Relaxed structures: Mn2P2S3Te3

Biaxial strain was applied to a sheet of Mn2P2S3Te3 in its plane. Positive strain is tensile. Only the atoms relaxed in the strained cells.

A sheet of Mn2P2S3Te3, spin-polarized, relaxed in PBEsol (GPAW):
10
Lattice="6.3026 -0.0032 0 -3.1485 5.4598 0 0 0 16.3781" pbc="T T F"
Te 3.855 -0.002 6.539
Te 1.225 2.119 6.539
Te -1.926 3.339 6.539
P 0 0 6.993
Mn 3.152 1.818 8.559
Mn 0.002 3.639 8.559
P 0 0 9.216
S 1.99 -0.001 9.818
S -0.994 1.724 9.818
S 2.158 3.734 9.818

A sheet of Mn2P2S3Te3, +1% biaxial strain in its plane, spin-polarized, relaxed in PBEsol (GPAW):
10
Lattice="6.3656 -0.0033 0 -3.1799 5.5144 0 0 0 16.3781" pbc="T T F"
Te 3.897 -0.002 6.563
Te 1.235 2.137 6.563
Te -1.947 3.376 6.563
P 0 0 6.972
Mn 3.184 1.836 8.563
Mn 0.002 3.675 8.563
P 0 0 9.196
S 1.992 -0.001 9.805
S -0.995 1.725 9.805
S 2.189 3.787 9.805

A sheet of Mn2P2S3Te3, +2% biaxial strain in its plane, spin-polarized, relaxed in PBEsol (GPAW):
10
Lattice="6.4286 -0.0033 0 -3.2114 5.569 0 0 0 16.3781" pbc="T T F"
Te 3.932 -0.002 6.591
Te 1.249 2.161 6.591
Te -1.964 3.406 6.591
P 0 0 6.942
Mn 3.215 1.854 8.568
Mn 0.002 3.712 8.568
P 0 0 9.169
S 1.989 -0.001 9.793
S -0.994 1.723 9.793
S 2.222 3.843 9.793

A sheet of Mn2P2S3Te3, +4% biaxial strain in its plane, spin-polarized, relaxed in PBEsol (GPAW):
10
Lattice="6.5546 -0.0034 0 -3.2744 5.6782 0 0 0 16.3781" pbc="T T F"
Te 4.014 -0.002 6.636
Te 1.271 2.199 6.636
Te -2.005 3.478 6.636
P 0 0 6.903
Mn 3.278 1.89 8.57
Mn 0.002 3.784 8.57
P 0 0 9.135
S 1.991 -0.001 9.77
S -0.995 1.725 9.77
S 2.284 3.951 9.77
